Relaxed structures: Hf18Zr6N11F

A second F atom was put on N sites at different distances from the first, in F-doped Hf3ZrN2. All runs used one cell of 36 atoms, in which the atoms and the lattice relaxed.

Hf18Zr6N11F (Cm), relaxed in r2SCAN:
{"group": "Cm", "cell": {"a": 11.835, "b": 9.73, "c": 11.229, "beta": 118.57}, "sites": [["F", "2a", 0.4164, 0.5, 0.381], ["Hf", "2a", 0.0386, 0.5, 0.0198], ["Hf", "2a", 0.0408, 0.5, 0.5215], ["Hf", "2a", 0.0477, 0, 0.2641], ["Hf", "2a", 0.2831, 0.5, 0.4854], ["Hf", "2a", 0.2934, 0, 0.7289], ["Hf", "2a", 0.296, 0.5, 0.9813], ["Hf", "4b", 0.0384, 0.3335, 0.2698], ["Hf", "4b", 0.0387, 0.1664, 0.0192], ["Hf", "4b", 0.0488, 0.1763, 0.5283], ["Hf", "4b", 0.2935, 0.1661, 0.9787], ["Hf", "4b", 0.2943, 0.3337, 0.7302], ["Hf", "4b", 0.2944, 0.1668, 0.481], ["N", "2a", 0.4145, 0, 0.6225], ["N", "2a", 0.4161, 0.5, 0.8762], ["N", "2a", 0.4172, 0, 0.1229], ["N", "4b", 0.4146, 0.3337, 0.6205], ["N", "4b", 0.4159, 0.1658, 0.8763], ["N", "4b", 0.4176, 0.3329, 0.1237], ["N", "4b", 0.419, 0.1675, 0.3785], ["Zr", "2a", 0.0394, 0, 0.7694], ["Zr", "2a", 0.2906, 0, 0.2266], ["Zr", "4b", 0.0425, 0.334, 0.7726], ["Zr", "4b", 0.2854, 0.3253, 0.2213]]}

Hf18Zr6N11F (Cm), relaxed in PBEsol:
{"group": "Cm", "cell": {"a": 11.732, "b": 9.679, "c": 11.169, "beta": 118.65}, "sites": [["F", "2a", 0.4159, 0.5, 0.3802], ["Hf", "2a", 0.0385, 0.5, 0.0197], ["Hf", "2a", 0.0398, 0.5, 0.5211], ["Hf", "2a", 0.0457, 0, 0.2631], ["Hf", "2a", 0.2852, 0.5, 0.4866], ["Hf", "2a", 0.294, 0, 0.7294], ["Hf", "2a", 0.2966, 0.5, 0.9815], ["Hf", "4b", 0.0377, 0.3336, 0.2692], ["Hf", "4b", 0.0383, 0.1666, 0.019], ["Hf", "4b", 0.0469, 0.1763, 0.5275], ["Hf", "4b", 0.2945, 0.1659, 0.9793], ["Hf", "4b", 0.2948, 0.1666, 0.4813], ["Hf", "4b", 0.2951, 0.3335, 0.7306], ["N", "2a", 0.415, 0, 0.6233], ["N", "2a", 0.4163, 0.5, 0.876], ["N", "2a", 0.4172, 0, 0.1231], ["N", "4b", 0.4149, 0.333, 0.6219], ["N", "4b", 0.416, 0.1657, 0.876], ["N", "4b", 0.4176, 0.3324, 0.1233], ["N", "4b", 0.4184, 0.1666, 0.3778], ["Zr", "2a", 0.0383, 0, 0.7688], ["Zr", "2a", 0.2919, 0, 0.2275], ["Zr", "4b", 0.0409, 0.3341, 0.7716], ["Zr", "4b", 0.2877, 0.3254, 0.2224]]}

Hf18Zr6N11F (Cm), relaxed in r2SCAN+D3(BJ)-ATM:
{"group": "Cm", "cell": {"a": 11.806, "b": 9.707, "c": 11.203, "beta": 118.57}, "sites": [["F", "2a", 0.4164, 0.5, 0.3808], ["Hf", "2a", 0.0389, 0.5, 0.0199], ["Hf", "2a", 0.0409, 0.5, 0.5216], ["Hf", "2a", 0.0478, 0, 0.2645], ["Hf", "2a", 0.2831, 0.5, 0.4853], ["Hf", "2a", 0.2932, 0, 0.7288], ["Hf", "2a", 0.2957, 0.5, 0.9812], ["Hf", "4b", 0.0386, 0.3334, 0.2699], ["Hf", "4b", 0.0388, 0.1664, 0.0192], ["Hf", "4b", 0.0489, 0.1762, 0.5283], ["Hf", "4b", 0.2933, 0.1661, 0.9787], ["Hf", "4b", 0.2941, 0.3337, 0.7301], ["Hf", "4b", 0.2942, 0.1668, 0.481], ["N", "2a", 0.4145, 0, 0.6225], ["N", "2a", 0.4162, 0.5, 0.8762], ["N", "2a", 0.4172, 0, 0.1228], ["N", "4b", 0.4147, 0.3337, 0.6205], ["N", "4b", 0.4159, 0.1658, 0.8763], ["N", "4b", 0.4175, 0.3329, 0.1237], ["N", "4b", 0.419, 0.1675, 0.3785], ["Zr", "2a", 0.0397, 0, 0.7696], ["Zr", "2a", 0.2904, 0, 0.2264], ["Zr", "4b", 0.0428, 0.334, 0.7728], ["Zr", "4b", 0.2851, 0.3255, 0.2213]]}

Hf9Zr3N5F (P-1), close pair, relaxed in r2SCAN:
{"group": "P-1", "cell": {"a": 7.67, "b": 7.675, "c": 11.03, "alpha": 108.53, "beta": 103.88, "gamma": 101.39}, "sites": [["F", "2i", 0.4267, 0.5259, 0.6046], ["Hf", "2i", 0.0383, 0.5651, 0.2708], ["Hf", "2i", 0.1091, 0.3448, 0.4727], ["Hf", "2i", 0.1258, 0.8526, 0.9795], ["Hf", "2i", 0.2049, 0.9814, 0.5196], ["Hf", "2i", 0.2051, 0.4809, 0.0204], ["Hf", "2i", 0.2875, 0.786, 0.7375], ["Hf", "2i", 0.3697, 0.8973, 0.2678], ["Hf", "2i", 0.4484, 0.7173, 0.4773], ["Hf", "2i", 0.4625, 0.1872, 0.9822], ["N", "2i", 0.0826, 0.7053, 0.1231], ["N", "2i", 0.0828, 0.2086, 0.6224], ["N", "2i", 0.2483, 0.6262, 0.8763], ["N", "2i", 0.253, 0.1321, 0.3795], ["N", "2i", 0.4164, 0.0389, 0.1229], ["Zr", "2i", 0.0448, 0.0631, 0.7741], ["Zr", "2i", 0.2809, 0.2624, 0.2231], ["Zr", "2i", 0.3741, 0.3888, 0.7791]]}

Hf9Zr3N5F (P-1), close pair, relaxed in PBEsol:
{"group": "P-1", "cell": {"a": 7.613, "b": 7.626, "c": 10.963, "alpha": 108.4, "beta": 104.15, "gamma": 101.14}, "sites": [["F", "2i", 0.4288, 0.5246, 0.6026], ["Hf", "2i", 0.0382, 0.5659, 0.2705], ["Hf", "2i", 0.1115, 0.344, 0.4741], ["Hf", "2i", 0.1262, 0.8515, 0.9795], ["Hf", "2i", 0.2036, 0.9817, 0.519], ["Hf", "2i", 0.2045, 0.4812, 0.02], ["Hf", "2i", 0.2896, 0.785, 0.7386], ["Hf", "2i", 0.3682, 0.897, 0.2669], ["Hf", "2i", 0.4512, 0.7199, 0.479], ["Hf", "2i", 0.463, 0.1868, 0.982], ["N", "2i", 0.0819, 0.7052, 0.1233], ["N", "2i", 0.0824, 0.2082, 0.6236], ["N", "2i", 0.2475, 0.6258, 0.8764], ["N", "2i", 0.2509, 0.1296, 0.3775], ["N", "2i", 0.4159, 0.0377, 0.1221], ["Zr", "2i", 0.044, 0.0635, 0.7734], ["Zr", "2i", 0.2843, 0.2609, 0.224], ["Zr", "2i", 0.3713, 0.3901, 0.7774]]}

Hf9Zr3N5F (Cm), middle pair, relaxed in r2SCAN:
{"group": "Cm", "cell": {"a": 11.828, "b": 9.75, "c": 11.253, "beta": 118.51}, "sites": [["F", "2a", 0.4154, 0.5, 0.3828], ["F", "2a", 0.4179, 0, 0.1222], ["Hf", "2a", 0.039, 0.5, 0.52], ["Hf", "2a", 0.048, 0, 0.2652], ["Hf", "2a", 0.0484, 0.5, 0.0152], ["Hf", "2a", 0.2819, 0.5, 0.4845], ["Hf", "2a", 0.2954, 0.5, 0.9801], ["Hf", "2a", 0.2955, 0, 0.7303], ["Hf", "4b", 0.0385, 0.1666, 0.0189], ["Hf", "4b", 0.0465, 0.3234, 0.2786], ["Hf", "4b", 0.0493, 0.1759, 0.5294], ["Hf", "4b", 0.2857, 0.1763, 0.9705], ["Hf", "4b", 0.2929, 0.3343, 0.7293], ["Hf", "4b", 0.2937, 0.1667, 0.4808], ["N", "2a", 0.4143, 0, 0.6224], ["N", "2a", 0.416, 0.5, 0.8751], ["N", "4b", 0.415, 0.3348, 0.6203], ["N", "4b", 0.4153, 0.1653, 0.8768], ["N", "4b", 0.4175, 0.3325, 0.1234], ["N", "4b", 0.4193, 0.1678, 0.3788], ["Zr", "2a", 0.0393, 0, 0.77], ["Zr", "2a", 0.2854, 0, 0.232], ["Zr", "4b", 0.0422, 0.3344, 0.7713], ["Zr", "4b", 0.286, 0.3255, 0.2221]]}

Hf9Zr3N5F (Cm), middle pair, relaxed in PBEsol:
{"group": "Cm", "cell": {"a": 11.717, "b": 9.709, "c": 11.206, "beta": 118.67}, "sites": [["F", "2a", 0.4149, 0.5, 0.3826], ["F", "2a", 0.4183, 0, 0.1229], ["Hf", "2a", 0.0379, 0.5, 0.5197], ["Hf", "2a", 0.0458, 0, 0.2637], ["Hf", "2a", 0.0466, 0.5, 0.0143], ["Hf", "2a", 0.2836, 0.5, 0.4856], ["Hf", "2a", 0.2959, 0, 0.7305], ["Hf", "2a", 0.2961, 0.5, 0.98], ["Hf", "4b", 0.0384, 0.1664, 0.0187], ["Hf", "4b", 0.0445, 0.3236, 0.2774], ["Hf", "4b", 0.0471, 0.176, 0.5282], ["Hf", "4b", 0.288, 0.1763, 0.9715], ["Hf", "4b", 0.294, 0.1666, 0.4811], ["Hf", "4b", 0.2943, 0.334, 0.7301], ["N", "2a", 0.4147, 0, 0.623], ["N", "2a", 0.4163, 0.5, 0.875], ["N", "4b", 0.415, 0.3343, 0.6216], ["N", "4b", 0.4159, 0.1658, 0.8759], ["N", "4b", 0.4175, 0.333, 0.123], ["N", "4b", 0.4185, 0.1672, 0.3786], ["Zr", "2a", 0.0384, 0, 0.7694], ["Zr", "2a", 0.2874, 0, 0.2338], ["Zr", "4b", 0.0406, 0.3341, 0.7703], ["Zr", "4b", 0.2884, 0.3258, 0.2233]]}

Hf9Zr3N5F (P1), far pair, relaxed in r2SCAN:
36
Lattice="5.9117 4.8728 0.0057 -5.9126 4.8739 -0.005 0.5498 -4.8727 9.8927" pbc="T T T"
Hf 4.301 4.872 0.203
Hf -1.557 3.152 0.264
Hf -1.569 6.596 0.274
N 2.311 1.623 1.217
N -3.602 3.254 1.216
N 2.302 4.872 1.236
Zr 0.213 4.792 2.191
Zr 0.21 8.204 2.204
Zr 0.254 1.624 2.258
Hf -2.819 1.621 2.62
Hf 2.958 3.254 2.682
Hf -2.969 4.876 2.655
N 0.95 -0.008 3.745
N 0.951 3.264 3.745
F 0.909 6.51 3.769
Hf -1.08 3.257 4.748
Hf -1.063 0 4.768
Hf 4.684 1.617 4.797
Hf 1.626 1.625 5.151
Hf -4.221 3.348 5.212
Hf 1.684 4.778 5.225
N -0.402 -1.63 6.138
N -0.394 4.878 6.13
N -0.416 1.626 6.157
Hf -2.462 1.725 7.132
Hf 3.447 3.148 7.149
Hf 3.5 0 7.216
Zr 0.283 -3.252 7.605
Zr 0.409 0.006 7.592
Zr 0.3 3.246 7.634
F -1.746 -0.015 8.666
N 4.165 1.629 8.671
N -1.75 3.238 8.667
Hf 2.165 -1.628 9.694
Hf -3.876 0.007 9.734
Hf 2.183 1.623 9.715

Hf9Zr3N5F (P1), far pair, relaxed in PBEsol:
36
Lattice="5.858 4.8508 -0.0082 -5.859 4.8521 0.0086 0.5219 -4.8511 9.8346" pbc="T T T"
Hf 4.256 4.849 0.192
Hf -1.561 3.138 0.262
Hf -1.571 6.566 0.27
N 2.278 1.622 1.214
N -3.578 3.238 1.221
N 2.278 4.845 1.22
Zr 0.226 4.771 2.189
Zr 0.223 8.165 2.199
Zr 0.253 1.618 2.25
Hf -2.818 1.612 2.594
Hf -2.955 4.856 2.641
Hf 2.917 3.238 2.65
N 0.931 0 3.714
N 0.931 3.243 3.715
F 0.892 6.479 3.739
Hf -1.059 0.002 4.746
Hf -1.074 3.241 4.729
Hf 4.646 1.609 4.774
Hf 1.593 1.619 5.116
Hf -4.21 3.333 5.186
Hf 1.642 4.756 5.184
N -0.41 -1.621 6.112
N -0.419 1.622 6.125
N -0.406 4.85 6.109
Hf -2.439 1.718 7.106
Hf 3.416 3.134 7.108
Hf 3.46 -0.001 7.171
Zr 0.369 0.007 7.527
Zr 0.254 -3.239 7.554
Zr 0.268 3.232 7.579
F -1.743 -0.014 8.612
N 4.11 1.614 8.61
N -1.752 3.231 8.619
Hf 2.128 -1.62 9.638
Hf -3.845 0.008 9.7
Hf 2.143 1.613 9.655

Hf9Zr3N5F (P1), far pair, relaxed in r2SCAN+D3(BJ)-ATM:
36
Lattice="5.8986 4.8615 0.0061 -5.8994 4.8624 -0.0054 0.5491 -4.8613 9.8678" pbc="T T T"
Hf 4.292 4.861 0.203
Hf -1.554 3.146 0.263
Hf -1.564 6.579 0.273
N 2.305 1.619 1.214
N -3.594 3.246 1.213
N 2.297 4.861 1.234
Zr 0.211 4.782 2.185
Zr 0.209 8.184 2.198
Zr 0.252 1.62 2.251
Hf -2.813 1.617 2.615
Hf -2.961 4.865 2.648
Hf 2.953 3.246 2.676
N 0.949 -0.008 3.735
N 0.949 3.257 3.735
F 0.909 6.494 3.757
Hf -1.079 3.249 4.735
Hf -1.062 0 4.756
Hf 4.674 1.613 4.783
Hf 1.625 1.621 5.14
Hf -4.211 3.338 5.199
Hf 1.683 4.769 5.213
N -0.401 -1.626 6.123
N -0.415 1.622 6.142
N -0.393 4.866 6.115
Hf -2.457 1.719 7.114
Hf 3.44 3.143 7.132
Hf 3.492 0 7.197
Zr 0.285 -3.244 7.588
Zr 0.408 0.006 7.576
Zr 0.301 3.238 7.617
F -1.741 -0.014 8.644
N 4.157 1.625 8.649
N -1.746 3.23 8.645
Hf 2.159 -1.625 9.668
Hf -3.867 0.007 9.706
Hf 2.177 1.619 9.689
